Crystal record: Ti2PtAl3 (P63/mmc)

This crystal was derived from Ta2PtAl3 (P63/mmc) by replacing Ta by Ti.

The geometry is from r2SCAN (VASP, 450 eV cutoff) under symmetry constraints. Values from PBEsol (VASP), the machine-learned potential PET-OMat-S and revTPSS (VASP) follow a separate relaxation.

Computing times, on virtual CPUs of a shared Intel Xeon server
Method | k-points | One run
r2SCAN (VASP) | 7×7×4 | not given
PBEsol (VASP) | 7×7×4 | not given
revTPSS (VASP) | 7×7×4 | not given
PET-OMat-S | n/a | under 1 s on 1 CPU
PBEsol+DMFT (w2dynamics) | 8×8×4 | 7.3 min on 8 CPUs
One run is the wall time to compute the 12-atom cell from scratch, at fixed geometry with those k-points, plus any analysis of its bands, orbitals and charges, which differs between methods. DMFT's k-points and times are for primitive cells, which can have fewer atoms, and one run covers its bands and all the iterations of its loop.

r2SCAN tends to overstate a metal's moments. Optical values are for the mean permittivity over polarisations, from direct transitions, broadened by 0.1 eV or more, and lack excitons, local fields and phonons. They have a k-mesh of their own (10×10×6), which can leave them a few per cent off. Free electrons have Gaussian fillings of 0.2 eV here, and an assumed damping of 0.1 eV. In tests on known metals, the reflectance of orange or red light was typically 5 points off, but up to 30 in coloured ones such as copper and gold. In tests on known crystals, the index and extinction at 193 nm were typically 0.1 off, and at times 0.6. The density of states is a broadened average over interpolated bands, and can be 20% or more from the value at the Fermi level itself. The spins were started parallel, and another order may lie lower.

Property | r2SCAN | PBEsol | PET-OMat-S | revTPSS
Formation energy (eV/atom) | −0.778 | −0.676 | −0.697 | n/a
Spin moment per atom (μB) | 0.42 | 0.04 | n/a | 0.22
Volume per atom (Å³) | 15.69 | 15.38 | 15.84 | n/a
Reflectance at 589 nm (%) | 54.3 | 54.0 | n/a | n/a
Refractive index at 589 nm | 3.23 | 2.83 | n/a | n/a
Extinction coefficient at 193 nm | 2.50 | 2.51 | n/a | n/a
Bulk modulus (GPa) | n/a | n/a | 135 | n/a
Density of states within 0.4 eV of E_F (states/eV per atom) | 0.53 | 0.97 | n/a | 0.84

It has no band gap in r2SCAN, and the states at the Fermi level are mainly Ti d. The force field EAM disagrees on the bulk modulus, giving 99 GPa. Dynamical mean-field theory (PBEsol+DMFT in w2dynamics; U = 3.7 eV and J = 0.57 eV on Ti d) describes the paramagnet at 600 K. Such results depend on U and J. The paramagnet is a Fermi liquid. It has a mass enhancement of 1.4 and no large unscreened d moment.

At 0 K, PET-OMat-S finds no imaginary vibration in a supercell of 48 atoms.

The crystal is hexagonal, P63/mmc (No. 194), with a = 5.180 Å, c = 8.102 Å. Its sites are Al 6h (0.3407, 0.1703, 1/4); Ti 4f (1/3, 2/3, 0.067); Pt 2a (0, 0, 0).